Crystal record: Tl2InBi3 (P4/mmm)

The starting structure is that of TlBi (Pm-3m), with 1/3 of the Tl replaced by In in one ordered arrangement.

The geometry is from r2SCAN (VASP, 450 eV cutoff) under symmetry constraints. Values from PBEsol (VASP) and r2SCAN+D4 (VASP) follow a separate relaxation.

Computing times, on virtual CPUs of a shared Intel Xeon server
Method | k-points | One run
r2SCAN (VASP) | 9×9×3 | not given
r2SCAN (GPAW) | 9×9×3 | 1.8 min on 8 CPUs
PBEsol (VASP) | 9×9×3 | not given
r2SCAN+D4 (VASP) | 9×9×3 | not given
One run is the wall time to compute the 6-atom cell from scratch, at fixed geometry with those k-points, plus any analysis of its bands, orbitals and charges, which differs between methods.

A machine-learned potential finds that this structure, once disturbed, distorts and gains at least 53 meV per atom. The density of states is a broadened average over interpolated bands, and can be 20% or more from the value at the Fermi level itself. The k-mesh alone can make changes of about 3% in the density of states, so its trend here is hardly resolved.

The crystal is tetragonal (P4/mmm). Its primitive cell in fractional coordinates:
a, b, c = 3.978, 3.978, 11.946 Å; α, β, γ = 90°, 90°, 90°
In 0 0 0
Tl 0 0 0.3338
Tl 0 0 0.6662
Bi 0.5 0.5 0.1337
Bi 0.5 0.5 0.5
Bi 0.5 0.5 0.8663

Formation energy (eV/atom): r2SCAN gives 0.070, PBEsol gives 0.031
Volume per atom (Å³): r2SCAN gives 31.51, PBEsol gives 29.29, r2SCAN+D4 gives 30.81
Density of states at E_F (states/eV per atom): r2SCAN gives 0.45, PBEsol gives 0.45, r2SCAN+D4 gives 0.44

It has no band gap in r2SCAN, and the states at the Fermi level are mainly Bi p. The machine-learned potential PET-OMAD-S has no result, as it relaxes the crystal to another structure.

In r2SCAN it is unstable against its elements.